AuGeAs2 (C2/m)

The starting structure is a calculated one from the Alexandria database (agm003634657).

Our DFT code relaxed the cell in r2SCAN, with our DFT code's soft PAW datasets, plane waves to 500 eV, Gaussian smearing of 0.1 eV. A copy was also relaxed with the hybrid HSE06 (our DFT code), PBEsol (our DFT code) and the machine-learned potential MACE-MPA-0.

Computing times, on virtual CPUs of a shared AMD EPYC server
Method | k-points | One run
r2SCAN (our DFT code) | 12×12×11 | 2.1 min on 1 CPU
PBEsol (our DFT code) | 12×12×11 | 86 s on 1 CPU
r2SCAN+SOC (our DFT code) | 12×12×11 | 1.8 min on 4 CPUs
TM (VASP) | 12×12×11 | not given
HSE06 (our DFT code) | 10×10×9 | 44 s on 8 CPUs
MACE-MPA-0 | n/a | under 1 s on 1 CPU
One run is the wall time to compute the 4-atom cell from scratch, at fixed geometry with those k-points, plus any analysis of its bands, orbitals and charges, which differs between methods.

The Fermi velocity is from interpolated bands, which at times puts it 10 to 20% too low. HSE06 tends to make a metal's bands too wide and its moments too large, so a GGA is often nearer to measurement. The density of states is a broadened average over interpolated bands, and can be 20% or more from the value at the Fermi level itself.

data_AuGeAs2
_symmetry_space_group_name_H-M 'C2/m'
_symmetry_Int_Tables_number 12
_cell_length_a 11.305
_cell_length_b 3.662
_cell_length_c 4.146
_cell_angle_alpha 90
_cell_angle_beta 109.77
_cell_angle_gamma 90
loop_
_atom_site_label
_atom_site_fract_x
_atom_site_fract_y
_atom_site_fract_z
Ge1 0 0.5 0.5
As1 0.2395 0 0.1862
Au1 0 0 0

Property | r2SCAN | HSE06 | PBEsol | MACE-MPA-0
Formation energy (eV/atom) | 0.063 | 0.071 | 0.006 | 0.032
Volume per atom (Å³) | 20.19 | 20.17 | 19.54 | 21.03
Bulk modulus (GPa) | n/a | 73 | 80 | 56
Density of states at E_F (states/eV per atom) | 0.32 | 0.25 | 0.33 | n/a
Shear modulus (GPa) | n/a | 38 | 36 | 25
Debye temperature from elasticity (K) | n/a | 256 | 247 | 209
Highest phonon at Γ (cm⁻¹) | 254 | 262 | 226 | 216
Mean Fermi velocity (10⁵ m/s) | 9.3 | 10.3 | 9.0 | n/a

It has no band gap in r2SCAN. It has none in HSE06 either.

At 0 K, r2SCAN finds no imaginary vibration at the zone centre, though HSE06 finds it unstable, with imaginary vibration at the zone centre (down to 38i cm⁻¹). In r2SCAN it is unstable against its elements.